Relaxed structures: WCr4

One point defect at a time was put into WCr4: W-on-Cr antisite; H interstitial; O interstitial. The perfect cell has 25 atoms. Its lattice was held, and the atoms relaxed.

A neutral W-on-Cr antisite in WCr4 (I4/m), 25-atom cell, relaxed in r2SCAN:
25
Lattice="0 6.5071 0 6.5071 0 0 -3.2536 -3.2536 -7.29" pbc="T T T"
Cr 3.878 -1.246 -5.812
W 0.015 0.033 -5.808
Cr 2.605 1.256 -5.836
Cr -1.279 2.571 -5.807
Cr 1.28 3.892 -5.802
Cr 2.003 -0.648 -4.373
Cr 4.509 0.656 -4.375
Cr 0.656 1.996 -4.37
W 3.253 3.253 -4.375
Cr -0.648 4.511 -4.35
Cr 3.91 -1.257 -2.92
W -0.001 -0.001 -2.915
Cr 2.606 1.257 -2.94
Cr -1.251 2.606 -2.917
Cr 1.255 3.91 -2.915
Cr 4.534 0.639 -1.488
Cr 0.625 2.007 -1.478
W 3.269 3.287 -1.482
Cr -0.649 4.509 -1.454
Cr 1.975 5.825 -1.483
W 2.592 1.249 0
Cr 5.261 2.613 0
Cr 1.255 3.918 0
Cr 3.921 5.232 0
W 6.483 6.497 0

A neutral W-on-Cr antisite in WCr4 (I4/m), 25-atom cell, relaxed in PBEsol:
25
Lattice="0 6.4735 0 6.4735 0 0 -3.2367 -3.2367 -7.2515" pbc="T T T"
Cr 3.857 -1.241 -5.781
W 0.015 0.033 -5.778
Cr 2.593 1.25 -5.804
Cr -1.273 2.559 -5.775
Cr 1.274 3.871 -5.77
Cr 4.487 0.651 -4.351
W 3.236 3.236 -4.351
Cr 1.992 -0.643 -4.349
Cr 0.651 1.986 -4.346
Cr -0.642 4.488 -4.326
Cr 3.888 -1.251 -2.905
W -0.001 -0.001 -2.901
Cr 2.594 1.251 -2.926
Cr -1.245 2.594 -2.902
Cr 1.25 3.888 -2.9
Cr 4.511 0.634 -1.481
Cr 0.62 1.996 -1.471
W 3.252 3.27 -1.474
Cr 1.964 5.796 -1.476
Cr -0.644 4.487 -1.447
W 2.579 1.243 0
Cr 5.233 2.602 0
Cr 1.248 3.895 0
Cr 3.9 5.204 0
W 6.449 6.463 0

A neutral H interstitial in WCr4 (I4/m), 25-atom cell, relaxed in r2SCAN:
26
Lattice="0 6.5071 0 6.5071 0 0 -3.2536 -3.2536 -7.29" pbc="T T T"
W 3.226 -3.197 -7.282
Cr 0.629 2.042 -7.285
Cr -2.015 0.665 -7.225
Cr 1.236 -2.558 -5.843
Cr 3.879 -1.212 -5.828
W -0.017 0.041 -5.827
Cr 2.578 1.303 -5.828
Cr -1.278 2.651 -5.829
Cr -0.675 -1.95 -4.378
Cr 1.975 -0.603 -4.377
Cr 4.49 0.696 -4.363
Cr 0.626 2.042 -4.378
W 3.237 3.294 -4.379
Cr 1.238 3.919 -2.981
Cr 3.882 -1.212 -2.921
W -0.028 0.056 -2.924
Cr 2.585 1.304 -2.917
Cr -1.288 2.645 -2.915
Cr 2.013 -0.536 -1.458
Cr 4.491 0.714 -1.458
Cr 0.612 2.039 -1.458
W 3.228 3.299 -1.458
H 0.959 4.63 -1.458
Cr 5.764 4.575 -1.458
Cr 2.585 1.304 0.001
Cr 5.22 2.645 -0.001

A neutral H interstitial in WCr4 (I4/m), 25-atom cell, relaxed in PBEsol:
26
Lattice="0 6.4735 0 6.4735 0 0 -3.2367 -3.2367 -7.2515" pbc="T T T"
W 3.211 -3.184 -7.245
Cr -0.662 -1.937 -7.249
Cr -2.005 0.657 -7.182
Cr 0.622 2.03 -7.244
Cr 1.231 -2.547 -5.812
Cr 3.857 -1.207 -5.797
W -0.015 0.04 -5.795
Cr 2.566 1.297 -5.797
Cr -1.271 2.64 -5.797
Cr -0.671 -1.939 -4.355
Cr 1.966 -0.597 -4.355
Cr 0.62 2.029 -4.355
W 3.221 3.277 -4.357
Cr 4.468 0.69 -4.34
Cr 1.232 3.893 -2.971
Cr 3.859 -1.207 -2.908
W -0.026 0.052 -2.907
Cr 2.575 1.3 -2.903
Cr -1.281 2.631 -2.9
Cr 2.006 -0.524 -1.45
Cr 4.469 0.711 -1.45
Cr 0.604 2.031 -1.45
W 3.207 3.286 -1.45
H 0.957 4.607 -1.45
Cr 5.73 4.553 -1.45
Cr 5.192 2.631 -0.001

A neutral O interstitial in WCr4 (I4/m), 25-atom cell, relaxed in r2SCAN:
{"group": "C2/m", "cell": {"a": 9.202, "b": 14.58, "c": 6.507, "beta": 135.0}, "sites": [["Cr", "4i", 0.1376, 0, 0.3749], ["Cr", "4i", 0.189, 0.5, 0.0822], ["Cr", "8j", 0.0955, 0.3994, 0.2862], ["Cr", "8j", 0.1017, 0.2016, 0.2975], ["Cr", "8j", 0.1917, 0.1003, 0.0911], ["Cr", "8j", 0.1928, 0.2991, 0.09], ["O", "2a", 0, 0, 0], ["W", "2d", 0, 0.5, 0.5], ["W", "4h", 0, 0.1027, 0.5], ["W", "4h", 0, 0.3014, 0.5]]}

A neutral O interstitial in WCr4 (I4/m), 25-atom cell, relaxed in PBEsol:
{"group": "C2/m", "cell": {"a": 9.155, "b": 14.503, "c": 6.473, "beta": 135.0}, "sites": [["Cr", "4i", 0.1391, 0, 0.8764], ["Cr", "4i", 0.1894, 0.5, 0.5835], ["Cr", "8j", 0.0941, 0.3987, 0.7851], ["Cr", "8j", 0.1017, 0.2012, 0.798], ["Cr", "8j", 0.1906, 0.1004, 0.5898], ["Cr", "8j", 0.1927, 0.2988, 0.5905], ["O", "2c", 0, 0, 0.5], ["W", "2b", 0, 0.5, 0], ["W", "4g", 0, 0.1028, 0], ["W", "4g", 0, 0.3012, 0]]}
